Relaxed structures: Fe3Co4Ge2

In Fe3Co4Ge2, every Ge atom was replaced by Si, Ga or Sn. Each began in the structure of Fe3Co4Ge2, and the atoms and the lattice relaxed within its symmetry.

Fe3Co4Ge2 (P-3m1), spin-polarized, relaxed in PBEsol:
{"group": "P-3m1", "cell": {"a": 3.972, "c": 7.376}, "sites": [["Co", "2c", 0, 0, 0.3282], ["Co", "2d", "1/3", "2/3", 0.1088], ["Fe", "1a", 0, 0, 0], ["Fe", "2d", "1/3", "2/3", 0.4459], ["Ge", "2d", "1/3", "2/3", 0.7775]]}

Fe3Co4Ge2 (P-3m1), spin-polarized, relaxed in HSE06 (doubtful):
{"group": "P-3m1", "cell": {"a": 4.065, "c": 7.577}, "sites": [["Co", "2c", 0, 0, 0.3361], ["Co", "2d", "1/3", "2/3", 0.1069], ["Fe", "1a", 0, 0, 0], ["Fe", "2d", "1/3", "2/3", 0.4289], ["Ge", "2d", "1/3", "2/3", 0.7793]]}

Fe3Co4Si2 (P-3m1), spin-polarized, relaxed in HSE06 (doubtful):
{"group": "P-3m1", "cell": {"a": 3.985, "c": 7.447}, "sites": [["Co", "2c", 0, 0, 0.3321], ["Co", "2d", "1/3", "2/3", 0.1072], ["Fe", "1a", 0, 0, 0], ["Fe", "2d", "1/3", "2/3", 0.4313], ["Si", "2d", "1/3", "2/3", 0.7806]]}

Fe3Co4Ga2 (P-3m1), spin-polarized, relaxed in HSE06:
{"group": "P-3m1", "cell": {"a": 4.084, "c": 7.589}, "sites": [["Co", "2c", 0, 0, 0.3387], ["Co", "2d", "1/3", "2/3", 0.108], ["Fe", "1a", 0, 0, 0], ["Fe", "2d", "1/3", "2/3", 0.4248], ["Ga", "2d", "1/3", "2/3", 0.7822]]}

Fe3Co4Sn2 (P-3m1), spin-polarized, relaxed in HSE06:
{"group": "P-3m1", "cell": {"a": 4.236, "c": 7.899}, "sites": [["Co", "2c", 0, 0, 0.3441], ["Co", "2d", "1/3", "2/3", 0.1062], ["Fe", "1a", 0, 0, 0], ["Fe", "2d", "1/3", "2/3", 0.4263], ["Sn", "2d", "1/3", "2/3", 0.7763]]}

Fe3Co4Sn2 (P-3m1), held on the lattice of Fe3Co4Ge2, spin-polarized, relaxed in PBEsol:
{"group": "P-3m1", "cell": {"a": 3.972, "c": 7.376}, "sites": [["Co", "2c", 0, 0, 0.3384], ["Co", "2d", "1/3", "2/3", 0.1077], ["Fe", "1a", 0, 0, 0], ["Fe", "2d", "1/3", "2/3", 0.4413], ["Sn", "2d", "1/3", "2/3", 0.7759]]}

Fe3Co4Sn2 (P-3m1), held on the lattice of Fe3Co4Ge2, spin-polarized, relaxed in HSE06 (doubtful):
{"group": "P-3m1", "cell": {"a": 4.065, "c": 7.576}, "sites": [["Co", "2c", 0, 0, 0.3435], ["Co", "2d", "1/3", "2/3", 0.1063], ["Fe", "1a", 0, 0, 0], ["Fe", "2d", "1/3", "2/3", 0.4293], ["Sn", "2d", "1/3", "2/3", 0.7756]]}
